Relaxed structures: ZnS

Films of ZnS with (10-10) faces were cut to different thicknesses. Each has the bulk's composition, and bare surfaces. The in-plane lattice was held at the bulk's, and all atoms relaxed.

The (10-10) surface of ZnS (P63mc), 4.4 Å film, relaxed in PBE (VASP):
16
Lattice="3.8492 0 0 0 18.8809 0 0 0 16.3303" pbc="T T F"
S 1.925 16.765 6.17
S 1.925 6.766 6.628
S 0 13.557 6.817
Zn 1.925 18.816 6.926
Zn 1.925 8.773 7.195
Zn 0 15.907 7.368
Zn 1.925 12.71 7.53
S 0 1.107 7.724
S 1.925 10.548 8.607
Zn 0 3.27 8.8
Zn 1.925 6.466 8.963
Zn 0 18.214 9.136
Zn 0 9.376 9.405
S 1.925 4.116 9.514
S 0 16.207 9.703
S 0 7.324 10.16

The (10-10) surface of ZnS (P63mc), 7.8 Å film, relaxed in PBE (VASP):
28
Lattice="3.8492 0 0 0 18.8809 0 0 0 19.6607" pbc="T T F"
S 1.925 16.52 6.239
S 1.925 6.998 6.418
Zn 1.925 18.593 6.915
Zn 1.925 8.928 7.241
S 0 13.402 7.326
Zn 0 15.73 7.348
S 0 0.897 7.478
Zn 0 3.068 8.197
Zn 1.925 12.908 8.414
Zn 1.925 6.477 8.648
S 1.925 4.052 8.849
S 1.925 10.417 8.869
S 0 16.552 9.695
Zn 0 18.862 9.754
Zn 0 9.422 9.906
S 0 7.112 9.965
S 1.925 0.977 10.791
S 1.925 13.492 10.811
Zn 1.925 15.917 11.013
Zn 1.925 3.467 11.247
Zn 0 12.508 11.464
S 0 10.338 12.183
S 0 3.962 12.335
Zn 0 6.289 12.313
Zn 1.925 18.368 12.419
Zn 1.925 9.153 12.746
S 1.925 16.439 13.242
S 1.925 7.08 13.422

The (10-10) surface of ZnS (P63mc), 11.1 Å film, relaxed in PBE (VASP):
40
Lattice="3.8492 0 0 0 18.8809 0 0 0 22.991" pbc="T T F"
S 1.925 16.485 6.24
S 1.925 7.006 6.362
Zn 1.925 18.547 6.946
Zn 1.925 8.935 7.204
Zn 0 15.655 7.311
S 0 13.355 7.371
S 0 0.835 7.526
Zn 0 3.019 8.14
Zn 1.925 12.878 8.493
Zn 1.925 6.464 8.574
S 1.925 4.029 8.783
S 1.925 10.396 8.845
S 0 16.538 9.695
S 0 7.121 9.873
Zn 0 9.47 9.918
Zn 0 18.837 9.858
S 1.925 0.871 10.869
S 1.925 13.452 10.852
Zn 1.925 15.83 10.868
Zn 1.925 3.244 11.093
Zn 0 12.685 11.898
S 0 4.012 12.139
Zn 0 6.39 12.123
S 0 10.311 12.122
Zn 1.925 0.029 13.073
Zn 1.925 9.397 13.133
S 1.925 16.561 13.118
S 1.925 7.097 13.296
S 0 0.955 14.146
S 0 13.47 14.208
Zn 0 15.905 14.417
Zn 0 3.438 14.498
Zn 1.925 12.46 14.851
S 1.925 10.276 15.465
S 1.925 3.914 15.62
Zn 1.925 6.214 15.68
Zn 0 18.376 15.788
Zn 0 9.106 16.045
S 0 16.447 16.629
S 0 7.045 16.751
